Relaxed structures: CaTiO3

The amount of Bi in CaTiO3 was varied, by putting it in place of one Ca atom in cells of 40 and 20 atoms. In each cell the atoms and the lattice relaxed.

Bi substituting for Ca in CaTiO3 (Pnma), 12.5% Bi, spin-polarized, relaxed in r2SCAN:
40
Lattice="-5.4663 0 -5.3695 5.4785 0 -5.3819 0.0061 -7.6604 -5.3757" pbc="T T T"
O -1.131 -7.362 -14.559
Bi 0.271 -5.745 -13.456
O -0.096 -5.745 -11.169
Ca -2.476 -5.745 -10.701
Ca 2.972 -5.745 -10.695
Ti 0.007 -3.79 -10.724
O 0.122 -1.914 -10.342
O 1.597 -7.357 -9.63
O -3.874 -7.341 -9.628
O -3.874 -4.15 -9.628
O 1.597 -4.134 -9.63
O -1.133 -7.353 -9.179
O -1.133 -4.138 -9.179
O 4.335 -4.129 -9.19
O -2.623 -1.919 -8.476
O 2.85 -1.912 -8.482
Ca 0.256 -5.745 -8.124
Ti -2.701 -3.8 -8.063
Ti 2.729 -3.828 -8.054
Ca -0.227 -1.895 -8.018
O 2.646 -5.745 -7.657
O -2.839 -5.745 -7.637
O 1.146 -0.295 -6.951
O -4.326 -3.535 -6.945
O 1.149 -3.518 -6.948
O -1.583 -3.511 -6.497
O 3.887 -3.521 -6.499
O -1.585 -0.31 -6.492
O 3.889 -0.32 -6.503
O -0.112 -5.745 -5.801
Ti 0.008 -7.656 -5.411
Ti 0.008 -3.835 -5.411
Ca -2.962 -1.916 -5.417
Ca 2.51 -1.914 -5.423
Ti 0.001 -0.04 -5.349
O 0.115 -1.917 -4.966
Ti -2.707 -0.03 -2.687
Ti 2.723 -0.002 -2.678
Ca -0.233 -1.935 -2.643
O 1.143 -0.312 -1.572

Bi substituting for Ca in CaTiO3 (Pnma), 12.5% Bi, spin-polarized, relaxed in PBEsol:
40
Lattice="-5.4514 0 -5.3461 5.4648 0 -5.3597 0.0067 -7.6237 -5.3529" pbc="T T T"
O -1.126 -7.319 -14.501
Bi 0.275 -5.718 -13.415
O -0.101 -5.718 -11.117
Ca -2.459 -5.718 -10.654
Ti 0.007 -3.773 -10.685
Ca 2.971 -5.718 -10.643
O 0.13 -1.901 -10.287
O -3.863 -7.29 -9.588
O 1.595 -7.313 -9.588
O -3.863 -4.145 -9.588
O 1.595 -4.122 -9.588
O 4.325 -4.116 -9.155
O -1.128 -7.314 -9.138
O -1.128 -4.121 -9.138
O -2.612 -1.908 -8.451
O 2.846 -1.903 -8.457
Ca 0.26 -5.718 -8.096
Ti -2.688 -3.786 -8.026
Ti 2.714 -3.808 -8.02
Ca -0.235 -1.886 -7.982
O -2.817 -5.718 -7.592
O 2.64 -5.718 -7.616
O -4.314 -3.51 -6.914
O 1.148 -3.492 -6.92
O 1.144 -0.302 -6.921
O -1.578 -3.481 -6.469
O 3.878 -3.494 -6.47
O -1.58 -0.318 -6.463
O 3.88 -0.331 -6.476
O -0.117 -5.718 -5.788
Ti 0.007 -7.62 -5.383
Ti 0.007 -3.816 -5.383
Ca -2.963 -1.908 -5.397
Ca 2.495 -1.904 -5.404
Ti 0 -0.039 -5.333
O 0.124 -1.911 -4.934
Ti -2.695 -0.026 -2.673
Ti 2.708 -0.004 -2.667
Ca -0.242 -1.926 -2.629
O 1.141 -0.32 -1.567

Bi substituting for Ca in CaTiO3 (Pnma), 12.5% Bi, spin-polarized, relaxed in r2SCAN+rVV10:
40
Lattice="-5.4522 0 -5.357 5.465 0 -5.37 0.0064 -7.6401 -5.3635" pbc="T T T"
O -1.125 -7.34 -14.524
Bi 0.263 -5.73 -13.429
O -0.095 -5.73 -11.142
Ca -2.469 -5.73 -10.677
Ca 2.966 -5.73 -10.673
Ti 0.008 -3.781 -10.701
O 0.122 -1.907 -10.315
O -3.861 -7.32 -9.609
O 1.596 -7.335 -9.611
O -3.861 -4.14 -9.609
O 1.596 -4.125 -9.611
O -1.127 -7.333 -9.155
O -1.127 -4.127 -9.155
O 4.327 -4.12 -9.167
O -2.616 -1.912 -8.459
O 2.843 -1.908 -8.465
Ca 0.255 -5.73 -8.105
Ti -2.695 -3.793 -8.044
Ti 2.721 -3.817 -8.036
Ca -0.227 -1.891 -8.001
O -2.825 -5.73 -7.618
O 2.643 -5.73 -7.637
O -4.316 -3.523 -6.93
O 1.144 -3.507 -6.935
O 1.143 -0.297 -6.937
O -1.581 -3.499 -6.479
O 3.877 -3.51 -6.482
O -1.582 -0.31 -6.475
O 3.878 -0.321 -6.485
O -0.11 -5.73 -5.789
Ti 0.008 -7.637 -5.399
Ti 0.008 -3.823 -5.399
Ca -2.955 -1.911 -5.405
Ca 2.503 -1.909 -5.411
Ti 0.001 -0.039 -5.337
O 0.116 -1.913 -4.951
Ti -2.701 -0.027 -2.681
Ti 2.714 -0.003 -2.673
Ca -0.234 -1.929 -2.637
O 1.138 -0.313 -1.572

Bi substituting for Ca in CaTiO3 (Pnma), 25% Bi, spin-polarized, relaxed in r2SCAN:
20
Lattice="-0.0079 0 5.3953 5.4966 0 -0.0081 0 7.685 0" pbc="T T T"
Ca 2.994 1.921 0.054
O 0.116 5.764 0.412
O 1.587 0.326 1.127
O 1.587 3.517 1.127
O 4.347 0.305 1.575
O 4.347 3.538 1.575
O 2.852 5.764 2.273
Bi 0.268 1.921 2.643
Ti 2.752 3.872 2.707
Ca 5.249 5.764 2.727
Ti 2.752 7.655 2.707
O 2.641 1.921 3.123
O 1.135 4.153 3.812
O 1.135 7.375 3.812
O 3.888 4.166 4.271
O 3.888 7.361 4.271
O 5.368 1.921 4.955
Ca 2.502 5.764 5.349
Ti 5.483 3.878 5.371
Ti 5.483 7.65 5.371

Bi substituting for Ca in CaTiO3 (Pnma), 25% Bi, spin-polarized, relaxed in PBEsol:
20
Lattice="-0.0103 0 5.3719 5.4794 0 -0.0105 0 7.6505 0" pbc="T T T"
Ca 2.99 1.913 0.055
O 0.124 5.738 0.414
O 1.585 0.333 1.118
O 1.585 3.492 1.118
O 4.333 0.301 1.567
O 4.333 3.524 1.567
O 2.839 5.738 2.256
Bi 0.267 1.913 2.621
Ti 2.741 3.853 2.696
Ca 5.223 5.738 2.713
Ti 2.741 7.622 2.696
O 2.646 1.913 3.114
O 1.127 4.136 3.793
O 1.127 7.34 3.793
O 3.872 4.156 4.254
O 3.872 7.32 4.254
O 5.341 1.913 4.935
Ti 5.464 3.859 5.344
Ca 2.485 5.738 5.325
Ti 5.464 7.616 5.344

Bi substituting for Ca in CaTiO3 (Pnma), 25% Bi, spin-polarized, relaxed in r2SCAN+rVV10:
20
Lattice="-0.0084 0 5.3809 5.4798 0 -0.0086 0 7.6659 0" pbc="T T T"
Ca 2.984 1.916 0.052
O 0.115 5.749 0.414
O 1.586 0.325 1.119
O 1.586 3.508 1.119
O 4.336 0.304 1.573
O 4.336 3.529 1.573
O 2.842 5.749 2.265
Bi 0.259 1.916 2.637
Ti 2.742 3.862 2.698
Ca 5.232 5.749 2.72
Ti 2.742 7.637 2.698
O 2.638 1.916 3.115
O 1.129 4.144 3.8
O 1.129 7.355 3.8
O 3.875 4.156 4.262
O 3.875 7.343 4.262
O 5.353 1.916 4.942
Ca 2.494 5.749 5.334
Ti 5.467 3.869 5.356
Ti 5.467 7.63 5.356
